Relaxed structures: TaB2

In TaB2, a fraction x of the Ta atoms was replaced by W. Every composition used one cell of 9 atoms with 3 of these sites, and the atoms and the lattice relaxed.

TaB2 (P6/mmm), relaxed in r2SCAN (VASP):
{"group": "P6/mmm", "cell": {"a": 3.091, "c": 3.316}, "sites": [["B", "2d", "1/3", "2/3", 0.5], ["Ta", "1a", 0, 0, 0]]}

TaB2 (P6/mmm), relaxed in WC (GPAW):
{"group": "P6/mmm", "cell": {"a": 3.086, "c": 3.304}, "sites": [["B", "2d", "1/3", "2/3", 0.5], ["Ta", "1a", 0, 0, 0]]}

TaB2 (P6/mmm), relaxed in MS-PBEl (VASP):
{"group": "P6/mmm", "cell": {"a": 3.081, "c": 3.331}, "sites": [["B", "2d", "1/3", "2/3", 0.5], ["Ta", "1a", 0, 0, 0]]}

TaB2 (P6/mmm), relaxed in MS2 (VASP):
{"group": "P6/mmm", "cell": {"a": 3.061, "c": 3.346}, "sites": [["B", "2d", "1/3", "2/3", 0.5], ["Ta", "1a", 0, 0, 0]]}

Ta2WB6 (R-3m), relaxed in PBEsol (VASP):
{"group": "R-3m", "cell": {"a": 5.301, "c": 9.926}, "sites": [["B", "18g", 0, 0.3357, 0.5], ["Ta", "6c", 0, 0, 0.3407], ["W", "3a", 0, 0, 0]]}

Ta2WB6 (R-3m), relaxed in WC (GPAW):
{"group": "R-3m", "cell": {"a": 5.3, "c": 9.957}, "sites": [["B", "18g", 0, 0.3357, 0.5], ["Ta", "6c", 0, 0, 0.3401], ["W", "3a", 0, 0, 0]]}

Ta2WB6 (R-3m), relaxed in MS-PBEl (VASP):
{"group": "R-3m", "cell": {"a": 5.29, "c": 10.067}, "sites": [["B", "18g", 0, 0.3361, 0.5], ["Ta", "6c", 0, 0, 0.3422], ["W", "3a", 0, 0, 0]]}

Ta2WB6 (R-3m), relaxed in MS2 (VASP):
{"group": "R-3m", "cell": {"a": 5.257, "c": 10.117}, "sites": [["B", "18g", 0, 0.3363, 0.5], ["Ta", "6c", 0, 0, 0.3425], ["W", "3a", 0, 0, 0]]}

Ta2WB6 (R-3m), relaxed in LDA (SIESTA):
{"group": "R-3m", "cell": {"a": 5.281, "c": 9.794}, "sites": [["B", "18g", 0, 0.3349, 0.5], ["Ta", "6c", 0, 0, 0.3391], ["W", "3a", 0, 0, 0]]}

TaW2B6 (R-3m), relaxed in PBEsol (VASP):
{"group": "R-3m", "cell": {"a": 5.289, "c": 9.858}, "sites": [["B", "18g", 0, 0.3286, 0.5], ["Ta", "3a", 0, 0, 0], ["W", "6c", 0, 0, 0.3193]]}

TaW2B6 (R-3m), relaxed in MS-PBEl (VASP):
{"group": "R-3m", "cell": {"a": 5.284, "c": 9.968}, "sites": [["B", "18g", 0, 0.3286, 0.5], ["Ta", "3a", 0, 0, 0], ["W", "6c", 0, 0, 0.319]]}

WB2 (P6/mmm), relaxed in WC (GPAW):
{"group": "P6/mmm", "cell": {"a": 3.009, "c": 3.336}, "sites": [["B", "2d", "1/3", "2/3", 0.5], ["W", "1a", 0, 0, 0]]}

WB2 (P6/mmm), relaxed in MS-PBEl (VASP):
{"group": "P6/mmm", "cell": {"a": 3.002, "c": 3.374}, "sites": [["B", "2d", "1/3", "2/3", 0.5], ["W", "1a", 0, 0, 0]]}

WB2 (P6/mmm), relaxed in MS2 (VASP):
{"group": "P6/mmm", "cell": {"a": 2.983, "c": 3.398}, "sites": [["B", "2d", "1/3", "2/3", 0.5], ["W", "1a", 0, 0, 0]]}
